Relaxed structures: Ge7C

Biaxial strain was applied to Ge7C in the (001) plane. Positive strain is tensile. Indices refer to the conventional cell of the ordered crystal (P-43m). The atoms and the rest of the lattice relaxed, so that the only stress is the imposed one.

Ge7C (P-43m), -1.5% biaxial strain in the (001) plane, relaxed in PBEsol (GPAW):
{"group": "P-42m", "cell": {"a": 5.332, "c": 5.481}, "sites": [["C", "1b", 0.5, 0.5, 0.5], ["Ge", "1c", 0, 0, 0.5], ["Ge", "2e", 0, 0.5, 0], ["Ge", "4n", 0.2756, 0.2756, 0.7246]]}

Ge7C (P-43m), +1.5% biaxial strain in the (001) plane, relaxed in PBEsol (GPAW):
{"group": "P-42m", "cell": {"a": 5.495, "c": 5.344}, "sites": [["C", "1b", 0.5, 0.5, 0.5], ["Ge", "1c", 0, 0, 0.5], ["Ge", "2e", 0, 0.5, 0], ["Ge", "4n", 0.2754, 0.2754, 0.7244]]}

Ge7C (P-43m), +3% biaxial strain in the (001) plane, relaxed in PBEsol (GPAW):
{"group": "P-42m", "cell": {"a": 5.576, "c": 5.27}, "sites": [["C", "1b", 0.5, 0.5, 0.5], ["Ge", "1c", 0, 0, 0.5], ["Ge", "2e", 0, 0.5, 0], ["Ge", "4n", 0.2756, 0.2756, 0.724]]}

Ge7C (P-43m), +3% biaxial strain in the (001) plane, other dimensions held, relaxed in PBEsol (GPAW):
{"group": "P-42m", "cell": {"a": 5.576, "c": 5.413}, "sites": [["C", "1b", 0.5, 0.5, 0.5], ["Ge", "1c", 0, 0, 0.5], ["Ge", "2e", 0, 0.5, 0], ["Ge", "4n", 0.2754, 0.2754, 0.7244]]}
